Relaxed structures: CuTlSe2

Biaxial strain was applied to CuTlSe2 in the (110) plane. Positive strain is tensile. The atoms and the rest of the lattice relaxed, so that the only stress is the imposed one.

CuTlSe2 (I-42d), relaxed in SCAN (VASP):
{"group": "I-42d", "cell": {"a": 5.86, "c": 11.817}, "sites": [["Cu", "4a", 0, 0, 0], ["Se", "8d", 0.2035, 0.75, 0.125], ["Tl", "4b", 0, 0, 0.5]]}

CuTlSe2 (I-42d), relaxed in PBE+D3(BJ) (CP2K):
{"group": "I-42d", "cell": {"a": 5.895, "c": 11.861}, "sites": [["Cu", "4a", 0, 0, 0], ["Se", "8d", 0.2011, 0.75, 0.125], ["Tl", "4b", 0, 0, 0.5]]}

CuTlSe2 (I-42d), -0.75% biaxial strain in the (110) plane, relaxed in PBEsol (VASP):
{"group": "Fdd2", "cell": {"a": 8.205, "b": 8.326, "c": 11.696}, "sites": [["Cu", "8a", 0, 0, 0.2507], ["Se", "16b", 0.0241, 0.2258, 0.3742], ["Tl", "8a", 0, 0, 0.751]]}

CuTlSe2 (I-42d), -0.75% biaxial strain in the (110) plane, relaxed in LDA (GPAW):
{"group": "Fdd2", "cell": {"a": 8.104, "b": 8.224, "c": 11.54}, "sites": [["Cu", "8a", 0, 0, 0.2507], ["Se", "16b", 0.0237, 0.2262, 0.3742], ["Tl", "8a", 0, 0, 0.751]]}

CuTlSe2 (I-42d), -0.75% biaxial strain in the (110) plane, relaxed in PBE+D3(BJ) (CP2K):
{"group": "Fdd2", "cell": {"a": 8.274, "b": 8.396, "c": 11.771}, "sites": [["Cu", "8a", 0, 0, 0.2502], ["Se", "16b", 0.024, 0.2253, 0.3742], ["Tl", "8a", 0, 0, 0.7515]]}

CuTlSe2 (I-42d), -1.5% biaxial strain in the (110) plane, relaxed in PBEsol (VASP):
{"group": "Fdd2", "cell": {"a": 8.143, "b": 8.386, "c": 11.608}, "sites": [["Cu", "8a", 0, 0, 0.2488], ["Se", "16b", 0.0239, 0.2743, 0.6267], ["Tl", "8a", 0, 0, 0.7478]]}

CuTlSe2 (I-42d), -1.5% biaxial strain in the (110) plane, relaxed in LDA (GPAW):
{"group": "Fdd2", "cell": {"a": 8.042, "b": 8.286, "c": 11.453}, "sites": [["Cu", "8a", 0, 0, 0.2512], ["Se", "16b", 0.0235, 0.2262, 0.3733], ["Tl", "8a", 0, 0, 0.7522]]}

CuTlSe2 (I-42d), -1.5% biaxial strain in the (110) plane, relaxed in PBE+D3(BJ) (CP2K):
{"group": "Fdd2", "cell": {"a": 8.211, "b": 8.457, "c": 11.682}, "sites": [["Cu", "8a", 0, 0, 0.2503], ["Se", "16b", 0.0235, 0.2251, 0.3733], ["Tl", "8a", 0, 0, 0.7531]]}

CuTlSe2 (I-42d), -2.25% biaxial strain in the (110) plane, relaxed in PBEsol (VASP):
{"group": "Fdd2", "cell": {"a": 8.081, "b": 8.446, "c": 11.52}, "sites": [["Cu", "8a", 0, 0, 0.2518], ["Se", "16b", 0.0237, 0.2257, 0.3725], ["Tl", "8a", 0, 0, 0.7533]]}

CuTlSe2 (I-42d), -2.25% biaxial strain in the (110) plane, relaxed in LDA (GPAW):
{"group": "Fdd2", "cell": {"a": 7.981, "b": 8.347, "c": 11.366}, "sites": [["Cu", "8a", 0, 0, 0.2519], ["Se", "16b", 0.0233, 0.2261, 0.3724], ["Tl", "8a", 0, 0, 0.7534]]}

CuTlSe2 (I-42d), -2.25% biaxial strain in the (110) plane, relaxed in SCAN (VASP):
{"group": "Fdd2", "cell": {"a": 8.101, "b": 8.455, "c": 11.552}, "sites": [["Cu", "8a", 0, 0, 0.2521], ["Se", "16b", 0.023, 0.2266, 0.3725], ["Tl", "8a", 0, 0, 0.753]]}

CuTlSe2 (I-42d), -2.25% biaxial strain in the (110) plane, relaxed in PBE+D3(BJ) (CP2K):
{"group": "Fdd2", "cell": {"a": 8.149, "b": 8.517, "c": 11.593}, "sites": [["Cu", "8a", 0, 0, 0.2495], ["Se", "16b", 0.0229, 0.2752, 0.6276], ["Tl", "8a", 0, 0, 0.7453]]}

CuTlSe2 (I-42d), -2.25% biaxial strain in the (110) plane, other dimensions held, relaxed in PBEsol (VASP):
{"group": "Fdd2", "cell": {"a": 8.081, "b": 8.267, "c": 11.52}, "sites": [["Cu", "8a", 0, 0, 0.2509], ["Se", "16b", 0.0239, 0.2256, 0.3736], ["Tl", "8a", 0, 0, 0.7519]]}

CuTlSe2 (I-42d), -2.25% biaxial strain in the (110) plane, other dimensions held, relaxed in LDA (GPAW):
{"group": "Fdd2", "cell": {"a": 7.981, "b": 8.165, "c": 11.366}, "sites": [["Cu", "8a", 0, 0, 0.2509], ["Se", "16b", 0.0235, 0.2261, 0.3736], ["Tl", "8a", 0, 0, 0.7519]]}

CuTlSe2 (I-42d), -2.25% biaxial strain in the (110) plane, other dimensions held, relaxed in PBE+D3(BJ) (CP2K):
{"group": "Fdd2", "cell": {"a": 8.149, "b": 8.336, "c": 11.593}, "sites": [["Cu", "8a", 0, 0, 0.2497], ["Se", "16b", 0.0236, 0.2749, 0.6264], ["Tl", "8a", 0, 0, 0.7475]]}
